Relaxed structures: RhCo7

In RhCo7, every Co atom was replaced by Fe or Ru. Each began in the structure of RhCo7, and the atoms and the lattice relaxed within its symmetry.

RhCo7 (Fm-3m), spin-polarized, relaxed in LDA (VASP):
{"group": "Fm-3m", "cell": {"a": 6.941}, "sites": [["Co", "4a", 0, 0, 0], ["Co", "24d", 0, 0.25, 0.25], ["Rh", "4b", 0, 0, 0.5]]}

RhCo7 (Fm-3m), spin-polarized, relaxed in BEEF-vdW (VASP):
{"group": "Fm-3m", "cell": {"a": 7.181}, "sites": [["Co", "4a", 0, 0, 0], ["Co", "24d", 0, 0.25, 0.25], ["Rh", "4b", 0, 0, 0.5]]}

RhRu7 (Fm-3m), relaxed in PBEsol (Quantum ESPRESSO):
{"group": "Fm-3m", "cell": {"a": 7.534}, "sites": [["Rh", "4b", 0, 0, 0.5], ["Ru", "4a", 0, 0, 0], ["Ru", "24d", 0, 0.25, 0.25]]}

RhRu7 (Fm-3m), relaxed in LDA (VASP):
{"group": "Fm-3m", "cell": {"a": 7.499}, "sites": [["Rh", "4b", 0, 0, 0.5], ["Ru", "4a", 0, 0, 0], ["Ru", "24d", 0, 0.25, 0.25]]}

RhRu7 (Fm-3m), relaxed in BEEF-vdW (VASP):
{"group": "Fm-3m", "cell": {"a": 7.649}, "sites": [["Rh", "4b", 0, 0, 0.5], ["Ru", "4a", 0, 0, 0], ["Ru", "24d", 0, 0.25, 0.25]]}

RhRu7 (Fm-3m), held on the lattice of RhCo7, relaxed in PBEsol (Quantum ESPRESSO):
{"group": "Fm-3m", "cell": {"a": 7.051}, "sites": [["Rh", "4b", 0, 0, 0.5], ["Ru", "4a", 0, 0, 0], ["Ru", "24d", 0, 0.25, 0.25]]}

RhRu7 (Fm-3m), held on the lattice of RhCo7, relaxed in LDA (VASP):
{"group": "Fm-3m", "cell": {"a": 6.941}, "sites": [["Rh", "4b", 0, 0, 0.5], ["Ru", "4a", 0, 0, 0], ["Ru", "24d", 0, 0.25, 0.25]]}

RhRu7 (Fm-3m), held on the lattice of RhCo7, relaxed in BEEF-vdW (VASP):
{"group": "Fm-3m", "cell": {"a": 7.183}, "sites": [["Rh", "4b", 0, 0, 0.5], ["Ru", "4a", 0, 0, 0], ["Ru", "24d", 0, 0.25, 0.25]]}
